Relaxed structures: In3Ga4P6As

One point defect at a time was put into In3Ga4P6As: P vacancy (site 6 of 6); In interstitial. The perfect cell has 28 atoms. Its lattice was held, and the atoms relaxed.

In3Ga4P6As (Cm), relaxed in r2SCAN+rVV10:
{"group": "Cm", "cell": {"a": 17.476, "b": 3.993, "c": 9.805, "beta": 112.09}, "sites": [["As", "2a", 0.358, 0.5, 0.8237], ["Ga", "2a", 0.0014, 0, 0.0045], ["Ga", "2a", 0.2121, 0.5, 0.1365], ["Ga", "2a", 0.2856, 0, 0.8595], ["Ga", "2a", 0.3575, 0.5, 0.5717], ["In", "2a", 0.0729, 0.5, 0.7227], ["In", "2a", 0.147, 0, 0.4238], ["In", "2a", 0.4223, 0, 0.2817], ["P", "2a", 0.0706, 0.5, 0.9801], ["P", "2a", 0.1502, 0, 0.6836], ["P", "2a", 0.2244, 0.5, 0.3851], ["P", "2a", 0.2751, 0, 0.0931], ["P", "2a", 0.4241, 0, 0.5419], ["P", "2a", 0.4991, 0.5, 0.242]]}

A neutral P vacancy (site 6 of 6) in In3Ga4P6As (Cm), 28-atom cell, relaxed in r2SCAN:
27
Lattice="0 -8.0109 0 -8.7708 2.0027 0.0061 -5.0715 -2.0027 -9.1093" pbc="T T T"
Ga -5.095 -6.03 -9.006
P -9.325 -3.995 -8.205
P -9.209 -8.073 -8.143
Ga -10.519 -6.05 -7.768
Ga -10.594 -1.991 -7.788
P -6.015 -6.01 -6.856
In -7.281 -3.778 -6.568
In -7.144 -8.297 -6.466
P -11.42 -6.047 -5.585
P -11.472 -1.862 -5.588
In -4.47 -1.904 -5.461
In -4.046 -5.967 -5.249
P -8.461 -3.977 -4.235
P -8.392 -0.025 -4.193
Ga -9.683 -6.031 -3.975
Ga -9.758 -1.964 -3.911
P -4.988 -6.003 -2.856
P -5.008 -2.01 -2.907
In -6.531 -4.002 -2.55
In -6.486 -0.007 -2.508
As -1.871 -8.024 -1.619
As -1.846 -4.012 -1.588
Ga -3.283 -2.031 -1.268
Ga -3.265 -5.999 -1.235
Ga -8.638 -6.023 -0.225
P -7.413 -4.019 -0.116
P -7.445 -0.024 -0.116

A neutral P vacancy (site 6 of 6) in In3Ga4P6As (Cm), 28-atom cell, relaxed in PBEsol:
27
Lattice="0 -7.9854 0 -8.7344 1.9963 0.0036 -5.0529 -1.9963 -9.0831" pbc="T T T"
Ga -5.064 -6.012 -8.976
P -9.272 -3.977 -8.178
P -9.172 -8.044 -8.118
Ga -10.548 -1.987 -7.765
Ga -10.471 -6.025 -7.741
P -5.991 -5.988 -6.831
In -7.225 -3.751 -6.556
In -7.121 -8.262 -6.463
P -11.392 -6.048 -5.568
P -11.432 -1.855 -5.573
In -4.48 -1.92 -5.476
In -4.026 -5.954 -5.234
P -8.426 -3.961 -4.242
P -8.353 -0.024 -4.191
Ga -9.643 -6.013 -3.968
Ga -9.718 -1.955 -3.905
P -4.972 -5.981 -2.852
P -4.997 -2.006 -2.918
In -6.517 -3.993 -2.542
In -6.463 -0.003 -2.5
As -1.86 -7.996 -1.612
As -1.833 -3.998 -1.584
Ga -3.272 -2.021 -1.275
Ga -3.253 -5.979 -1.234
Ga -8.623 -6.005 -0.159
P -7.374 -4.004 -0.111
P -7.406 -0.028 -0.115

A neutral In interstitial in In3Ga4P6As (Cm), 28-atom cell, relaxed in r2SCAN:
29
Lattice="0 -8.0109 0 -8.7708 2.0027 0.0061 -5.0715 -2.0027 -9.1093" pbc="T T T"
Ga -5.085 -5.978 -9.032
Ga -5.035 -2.026 -8.983
P -9.45 -8.043 -8.17
P -9.463 -4.017 -8.131
Ga -10.852 -6.074 -7.97
Ga -10.663 -2.011 -7.806
P -5.964 -5.963 -6.88
P -5.816 -1.917 -6.804
In -7.344 -3.824 -6.564
In -7.423 -8.048 -6.499
Ga -9.04 -5.899 -6.201
P -11.481 -5.999 -5.57
P -11.295 -2.02 -5.51
In -4.094 -5.95 -5.194
In -4.002 -2.067 -5.071
P -8.371 -3.937 -4.161
P -8.361 -0.119 -4.084
Ga -9.68 -2.03 -3.786
In -9.77 -6.042 -3.541
P -4.98 -6.024 -2.824
P -4.957 -2.013 -2.753
In -6.449 -4.011 -2.532
In -6.45 -0.021 -2.438
As -1.883 -4.027 -1.519
Ga -3.33 -5.978 -1.16
As -2.01 -0.024 -1.206
Ga -3.311 -2.085 -1.111
P -7.591 -4.004 -0.275
P -7.478 -0.001 -0.128

A neutral In interstitial in In3Ga4P6As (Cm), 28-atom cell, relaxed in PBEsol:
29
Lattice="0 -7.9854 0 -8.7344 1.9963 0.0036 -5.0529 -1.9963 -9.0831" pbc="T T T"
Ga -5.076 -5.961 -9.012
Ga -13.724 -0.024 -8.968
P -9.414 -7.987 -8.136
P -9.425 -4.024 -8.093
Ga -10.82 -6.033 -7.91
Ga -10.618 -2.002 -7.801
P -5.974 -5.949 -6.867
P -5.731 -1.923 -6.783
In -7.31 -3.783 -6.575
In -7.373 -8.076 -6.519
Ga -8.942 -5.901 -6.097
P -11.426 -5.965 -5.54
P -11.252 -2.027 -5.515
In -4.103 -5.929 -5.189
In -3.95 -2.059 -5.031
P -8.337 -3.943 -4.173
P -8.346 -0.093 -4.115
Ga -9.634 -2.028 -3.806
In -9.77 -6.011 -3.471
P -4.967 -6.006 -2.823
P -4.949 -2.003 -2.748
In -6.429 -4.001 -2.537
In -6.443 -0.017 -2.464
As -1.871 -4.01 -1.54
Ga -3.329 -5.936 -1.157
Ga -3.315 -2.096 -1.102
As -2.034 -0.022 -1.135
P -7.557 -3.982 -0.285
P -7.442 -0.011 -0.151

A neutral In interstitial in In3Ga4P6As (Cm), 28-atom cell, relaxed in r2SCAN+rVV10:
29
Lattice="0 -7.985 0 -8.7378 1.9963 0.0041 -5.0544 -1.9963 -9.0823" pbc="T T T"
Ga -5.066 -5.959 -9.01
Ga -5.011 -2.018 -8.955
P -9.423 -8.012 -8.151
P -9.436 -4.018 -8.102
Ga -10.818 -6.058 -7.945
Ga -10.621 -2.007 -7.792
P -5.95 -5.936 -6.867
P -5.783 -1.893 -6.78
In -7.312 -3.791 -6.558
In -7.408 -8.016 -6.489
Ga -9.005 -5.86 -6.159
P -11.436 -5.979 -5.555
P -11.247 -2.017 -5.503
In -4.084 -5.929 -5.188
In -3.98 -2.065 -5.05
P -8.342 -3.937 -4.157
P -8.332 -0.121 -4.078
Ga -9.642 -2.031 -3.78
In -9.745 -6.033 -3.509
P -4.956 -6.007 -2.822
P -4.937 -2.007 -2.742
In -6.424 -4.002 -2.532
In -6.426 -0.019 -2.435
As -1.872 -4.017 -1.519
Ga -3.316 -5.954 -1.157
As -2.013 -0.027 -1.178
Ga -3.3 -2.09 -1.1
P -7.565 -3.99 -0.283
P -7.451 -0.001 -0.132
